Computed properties of Ta3WC2 (P-3m1)

Ta3WC2 was built from Ta3WC2 (P3m1; itself made from Ta2C by substitution) by rearranging the Ta and W atoms into a pattern of space group P-3m1.

VASP relaxed the cell in r2SCAN, with PBE PAW potentials (C, Ta_pv, W_sv), a 520 eV cutoff, Gaussian smearing of 0.1 eV. A copy was also relaxed with the machine-learned potential PET-MAD-S 1.6.

Computing times, on virtual CPUs of a shared server
Method | k-points | One run
r2SCAN (VASP) | 13×13×2 | not given
r2SCAN (GPAW) | 13×13×2 | 4.6 min on 8 CPUs
TPSS (VASP) | 13×13×2 | not given
PET-MAD-S 1.6 | n/a | under 1 s on 1 CPU
One run is the wall time to compute the 12-atom cell from scratch, at fixed geometry with those k-points, plus any analysis of its bands, orbitals and charges, which differs between methods.

The density of states is a broadened average over interpolated bands, and can be 20% or more from the value at the Fermi level itself. The formation energy's elemental references include diamond-cubic C. The k-mesh alone can make changes of about 3% in the density of states, so its trend here is hardly resolved.

Method | Formation energy (eV/atom) | Volume per atom (Å³) | Bulk modulus (GPa) | Density of states within 0.4 eV of E_F (states/eV per atom)
r2SCAN | −0.554 | 13.47 | n/a | 0.30
PET-MAD-S 1.6 | −0.556 | 13.44 | 265 | n/a

It has no band gap in r2SCAN, and the states at the Fermi level are mainly Ta d and W d.

At 0 K, PET-MAD-S 1.6 finds no imaginary vibration in a supercell of 48 atoms.

The crystal is trigonal (P-3m1). Its primitive cell in POSCAR format:
Ta3WC2
1.0
3.1009 0 0
-1.5505 2.6855 0
0 0 19.4174
C Ta W
4 6 2
Direct
0 0 0.4957
0 0 0.9965
0 0 0.2503
0 0 0.7511
0.3333 0.6667 0.0609
0.3333 0.6667 0.5604
0.6667 0.3333 0.1859
0.6667 0.3333 0.6864
0.6667 0.3333 0.4312
0.3333 0.6667 0.8156
0.6667 0.3333 0.9364
0.3333 0.6667 0.3104